Rb2SCl4Br2 (I4/mmm)

This crystal was modelled from Cs2SCl4Br2 (I4/mmm) by replacing Cs by Rb.

HSE06: hybrid DFT (VASP), gave the structure
r2SCAN: meta-GGA DFT (VASP), relaxed for itself
PET-OMat-S: machine-learned potential, relaxed for itself

Computing times, on virtual CPUs of a shared Intel Xeon server
Method | k-points | One run
HSE06 (VASP) | 2×2×2 | not given
r2SCAN (VASP) | 5×5×5 | not given
SCAN (GPAW) | 5×5×5 | 5.4 min on 4 CPUs
DD-RSH-CAM (VASP) | 3×3×3 | not given
PET-OMat-S | n/a | under 1 s on 1 CPU
One run is the wall time to compute the 9-atom cell from scratch, at fixed geometry with those k-points, plus any analysis of its bands, orbitals and charges, which differs between methods. One run of DD-RSH-CAM (VASP) leaves out the run for its permittivity. Semilocal runs correct the energies, forces and stresses of HSE06 (VASP) for a coarse k-mesh, and a single run's time leaves them out.

The formation energy's elemental references include the Br2 molecule and the S8 molecule. The HSE06 k-mesh is coarse, which can put its gap about 0.05 eV off.

data_Rb2SCl4Br2
_symmetry_space_group_name_H-M 'I4/mmm'
_symmetry_Int_Tables_number 139
_cell_length_a 7.302
_cell_length_b 7.302
_cell_length_c 10.147
_cell_angle_alpha 90
_cell_angle_beta 90
_cell_angle_gamma 90
loop_
_atom_site_label
_atom_site_fract_x
_atom_site_fract_y
_atom_site_fract_z
S1 0 0 0
Cl1 0.2232 0.2232 0
Br1 0 0 0.2441
Rb1 0 0.5 0.25

Band gap (eV): HSE06 gives 2.57, r2SCAN gives 1.87
Formation energy (eV/atom): HSE06 gives −0.945, r2SCAN gives −1.136, PET-OMat-S gives −1.103
Volume per atom (Å³): HSE06 gives 30.06, r2SCAN gives 28.88, PET-OMat-S gives 31.17
Bulk modulus (GPa): HSE06 gives 11, r2SCAN gives 15, PET-OMat-S gives 8
Harmonic-mean electron mass (m_e): HSE06 gives 0.545, r2SCAN gives 0.496

In HSE06 the gap is indirect; the valence edge is mainly Br p and Cl p; the conduction edge is mainly S p and Br p. HLE16 in the program VASP disagrees on the harmonic-mean electron mass, giving 1.043 m_e. The hybrid DD-RSH-CAM in the program VASP disagrees on the band gap, giving 3.51 eV.

At 0 K, PBEsol in the program VASP finds no imaginary vibration at the zone centre.